Crystal record: GeBi4Se7 (P-3m1)

The starting structure is a calculated one from the Alexandria database (agm002152745).

The geometry is from r2SCAN+rVV10 (VASP, 500 eV cutoff) under symmetry constraints. Single-point runs followed with the hybrid HSE06 (VASP) and TASK (GPAW). Values from rev-vdW-DF2 (VASP) follow a separate relaxation.

Computing times, on virtual CPUs of a shared Intel Xeon server
Method | k-points | One run
r2SCAN+rVV10 (VASP) | 7×7×1 | not given
rev-vdW-DF2 (VASP) | 7×7×1 | not given
r2SCAN+rVV10 (VASP, second run) | 7×7×1 | not given
TASK (GPAW) | 7×7×1 | 2.5 min on 2 CPUs
TASK (VASP) | 7×7×1 | not given
HSE06 (VASP) | 4×4×1 | not given
HSE12s (VASP) | 4×4×1 | not given
One run is the wall time to compute the 12-atom cell from scratch, at fixed geometry with those k-points, plus any analysis of its bands, orbitals and charges, which differs between methods.

Spin-orbit coupling is left out of the properties listed below, though the crystal holds Bi. TASK is a meta-GGA for band gaps, whose exchange depends strongly on the kinetic energy density, with LDA correlation.

data_GeBi4Se7
_symmetry_space_group_name_H-M 'P-3m1'
_symmetry_Int_Tables_number 164
_cell_length_a 4.117
_cell_length_b 4.117
_cell_length_c 22.8
_cell_angle_alpha 90
_cell_angle_beta 90
_cell_angle_gamma 120
loop_
_atom_site_label
_atom_site_fract_x
_atom_site_fract_y
_atom_site_fract_z
Ge1 0 0 0
Se1 0 0 0.5
Se2 0 0 0.2232
Se3 0.6667 0.3333 0.3456
Se4 0.6667 0.3333 0.068
Bi1 0.3333 0.6667 0.1543
Bi2 0.3333 0.6667 0.4146

Ge has 6 Se at 2.84 Å; Bi has 6 Se at 2.85 to 3.09 Å.

Property | r2SCAN+rVV10 | HSE06 | rev-vdW-DF2 | TASK
Band gap (eV) | 0.64 | 0.85 | 0.25 | 1.16
Formation energy (eV/atom) | −0.386 | n/a | −0.363 | n/a
Volume per atom (Å³) | 27.88 | n/a | 27.84 | n/a
Harmonic-mean electron mass (m_e) | 0.163 | n/a | n/a | 0.199
Harmonic-mean hole mass (m_e) | 0.27 | n/a | n/a | 0.28

In r2SCAN+rVV10 the gap is direct; the valence edge is mainly Se p; the conduction edge is mainly Bi p and Ge p.